Relaxed structures: SrCaMg2Zn2Ge4

A uniaxial stress strained SrCaMg2Zn2Ge4 along [001]. Positive strain is tensile. Indices refer to the conventional cell of the ordered crystal (C222). On the tetragonal axes of the simpler crystal in which Ca and Sr aren't told apart, [001] is of the type <110>. The atoms and the rest of the lattice relaxed, so that the only stress is the imposed one.

SrCaMg2Zn2Ge4 (C222), relaxed in r2SCAN (VASP):
{"group": "C222", "cell": {"a": 6.162, "b": 11.108, "c": 6.162}, "sites": [["Ca", "2a", 0, 0, 0], ["Ge", "4g", 0, 0.3859, 0], ["Ge", "4h", 0, 0.1143, 0.5], ["Mg", "4k", 0.25, 0.25, 0.2481], ["Sr", "2c", 0, 0.5, 0.5], ["Zn", "4k", 0.25, 0.25, 0.7507]]}

SrCaMg2Zn2Ge4 (C222), -2% uniaxial strain along [001], relaxed in r2SCAN (VASP):
{"group": "C222", "cell": {"a": 6.214, "b": 11.153, "c": 6.038}, "sites": [["Ca", "2a", 0, 0, 0], ["Ge", "4g", 0, 0.386, 0], ["Ge", "4h", 0, 0.1138, 0.5], ["Mg", "4k", 0.25, 0.25, 0.2485], ["Sr", "2c", 0, 0.5, 0.5], ["Zn", "4k", 0.25, 0.25, 0.7506]]}

SrCaMg2Zn2Ge4 (C222), -2% uniaxial strain along [001], relaxed in PBEsol (VASP):
{"group": "C222", "cell": {"a": 6.133, "b": 11.24, "c": 5.984}, "sites": [["Ca", "2a", 0, 0, 0], ["Ge", "4g", 0, 0.3877, 0], ["Ge", "4h", 0, 0.1122, 0.5], ["Mg", "4k", 0.25, 0.25, 0.2486], ["Sr", "2c", 0, 0.5, 0.5], ["Zn", "4k", 0.25, 0.25, 0.7503]]}

SrCaMg2Zn2Ge4 (C222), -1% uniaxial strain along [001], relaxed in r2SCAN (VASP):
{"group": "C222", "cell": {"a": 6.188, "b": 11.129, "c": 6.1}, "sites": [["Ca", "2a", 0, 0, 0], ["Ge", "4g", 0, 0.386, 0], ["Ge", "4h", 0, 0.1141, 0.5], ["Mg", "4k", 0.25, 0.25, 0.2483], ["Sr", "2c", 0, 0.5, 0.5], ["Zn", "4k", 0.25, 0.25, 0.7507]]}

SrCaMg2Zn2Ge4 (C222), -1% uniaxial strain along [001], relaxed in PBEsol (VASP):
{"group": "C222", "cell": {"a": 6.115, "b": 11.198, "c": 6.046}, "sites": [["Ca", "2a", 0, 0, 0], ["Ge", "4g", 0, 0.3875, 0], ["Ge", "4h", 0, 0.1125, 0.5], ["Mg", "4k", 0.25, 0.25, 0.2485], ["Sr", "2c", 0, 0.5, 0.5], ["Zn", "4k", 0.25, 0.25, 0.7505]]}

SrCaMg2Zn2Ge4 (C222), +1% uniaxial strain along [001], relaxed in r2SCAN (VASP):
{"group": "C222", "cell": {"a": 6.136, "b": 11.093, "c": 6.223}, "sites": [["Ca", "2a", 0, 0, 0], ["Ge", "4g", 0, 0.3858, 0], ["Ge", "4h", 0, 0.1145, 0.5], ["Mg", "4k", 0.25, 0.25, 0.248], ["Sr", "2c", 0, 0.5, 0.5], ["Zn", "4k", 0.25, 0.25, 0.751]]}

SrCaMg2Zn2Ge4 (C222), +1% uniaxial strain along [001], relaxed in PBEsol (VASP):
{"group": "C222", "cell": {"a": 6.083, "b": 11.118, "c": 6.168}, "sites": [["Ca", "2a", 0, 0, 0], ["Ge", "4g", 0, 0.387, 0], ["Ge", "4h", 0, 0.1134, 0.5], ["Mg", "4k", 0.25, 0.25, 0.2482], ["Sr", "2c", 0, 0.5, 0.5], ["Zn", "4k", 0.25, 0.25, 0.7509]]}

SrCaMg2Zn2Ge4 (C222), +2% uniaxial strain along [001], relaxed in r2SCAN (VASP):
{"group": "C222", "cell": {"a": 6.113, "b": 11.074, "c": 6.285}, "sites": [["Ca", "2a", 0, 0, 0], ["Ge", "4g", 0, 0.3857, 0], ["Ge", "4h", 0, 0.1148, 0.5], ["Mg", "4k", 0.25, 0.25, 0.2482], ["Sr", "2c", 0, 0.5, 0.5], ["Zn", "4k", 0.25, 0.25, 0.7528]]}

SrCaMg2Zn2Ge4 (C222), +2% uniaxial strain along [001], relaxed in PBEsol (VASP):
{"group": "C222", "cell": {"a": 6.067, "b": 11.083, "c": 6.229}, "sites": [["Ca", "2a", 0, 0, 0], ["Ge", "4g", 0, 0.3867, 0], ["Ge", "4h", 0, 0.1138, 0.5], ["Mg", "4k", 0.25, 0.25, 0.2481], ["Sr", "2c", 0, 0.5, 0.5], ["Zn", "4k", 0.25, 0.25, 0.7511]]}

SrCaMg2Zn2Ge4 (C222), +2% uniaxial strain along [001], other dimensions held, relaxed in r2SCAN (VASP):
{"group": "C222", "cell": {"a": 6.161, "b": 11.108, "c": 6.285}, "sites": [["Ca", "2a", 0, 0, 0], ["Ge", "4g", 0, 0.3856, 0], ["Ge", "4h", 0, 0.1148, 0.5], ["Mg", "4k", 0.25, 0.25, 0.2483], ["Sr", "2c", 0, 0.5, 0.5], ["Zn", "4k", 0.25, 0.25, 0.7529]]}

SrCaMg2Zn2Ge4 (C222), +2% uniaxial strain along [001], other dimensions held, relaxed in PBEsol (VASP):
{"group": "C222", "cell": {"a": 6.099, "b": 11.156, "c": 6.229}, "sites": [["Ca", "2a", 0, 0, 0], ["Ge", "4g", 0, 0.3868, 0], ["Ge", "4h", 0, 0.1136, 0.5], ["Mg", "4k", 0.25, 0.25, 0.2482], ["Sr", "2c", 0, 0.5, 0.5], ["Zn", "4k", 0.25, 0.25, 0.751]]}
